SrCaCu2Cl8 (I422)

SrCaCu2Cl8 was modelled from SrCuF4 (I4/mcm) by replacing F by Cl, then replacing 50% of the Sr by Ca in an ordered pattern.

PBEsol: plane-wave DFT (VASP), gave the structure
PET-OMat-S: machine-learned potential, relaxed for itself
r2SCAN: meta-GGA DFT (VASP), at the PBEsol geometry

Computing times, on virtual CPUs of a shared Intel Xeon server
Method | k-points | One run
PBEsol (VASP) | 6×6×6 | not given
r2SCAN (VASP) | 6×6×6 | not given
HSE06 (VASP) | 4×4×4 | not given
PET-OMat-S | n/a | under 1 s on 1 CPU
PBEsol+DMFT (w2dynamics) | 6×6×6 | 21 min on 8 CPUs
One run is the wall time to compute the 12-atom cell from scratch, at fixed geometry with those k-points, plus any analysis of its bands, orbitals and charges, which differs between methods. DMFT's k-points and times are for primitive cells, which can have fewer atoms, and one run covers its bands and all the iterations of its loop.

Optical values are for the mean permittivity over polarisations, from direct transitions, broadened by 0.1 eV or more, and lack excitons, local fields and phonons. They have a k-mesh of their own (8×8×8), which can leave them a few per cent off. In tests on transparent crystals, the index at 589 nm was typically 11% too high in PBEsol and 6% too high in r2SCAN. Where d or f shells are partly filled, semilocal DFT can put their empty levels several eV too low, or make an insulator a metal, and the spectrum is then far off. Bulk SrCaCu2Cl8 was computed with parallel spins. At its relaxed geometry under PBEsol, one antiparallel start ends within 15 meV per magnetic atom, so the true order is left open.

The crystal is tetragonal (I422). Its primitive cell in POSCAR format:
SrCaCu2Cl8
1.0
-3.3582 3.3582 6.1392
3.3582 -3.3582 6.1392
3.3582 3.3582 -6.1392
Cl Cu Ca Sr
8 2 1 1
Direct
0.8059 0.293 0.8426
0.207 0.6941 0.1574
0.293 0.4503 0.487
0.6941 0.5367 0.487
0.4503 0.9633 0.1574
0.5367 0.0497 0.8426
0.9633 0.8059 0.513
0.0497 0.207 0.513
0.5 0 0.5
0 0.5 0.5
0.25 0.25 0
0.75 0.75 0

Band gap (eV): PBEsol gives 0.00, r2SCAN gives 0.59
Formation energy (eV/atom): PBEsol gives −1.469, PET-OMat-S gives −1.606
Spin moment per atom (μB): PBEsol gives 0.15, r2SCAN gives 0.17
Volume per atom (Å³): PBEsol gives 23.08, PET-OMat-S gives 24.41
Reflectance at 589 nm (%): PBEsol gives 12.1, r2SCAN gives 11.8
Refractive index at 589 nm: PBEsol gives 1.91, r2SCAN gives 1.99

It has no band gap in PBEsol, and the states at the Fermi level are mainly Cu d and Cl p. Dynamical mean-field theory (PBEsol+DMFT in w2dynamics; U = 9.4 eV and J = 0.98 eV on Cu d; a static U of 4 eV on Cl p) describes the paramagnet at 600 K. Such results depend on U and J, and a gap is typically 0.6 eV off. The paramagnet is an insulator, whose states are 36% Cu d just below the gap and 80% just above. It has a gap of about 2.3 eV and unscreened d moments of up to 0.8 μB.

At 0 K, PET-OMat-S finds no imaginary vibration at the zone centre.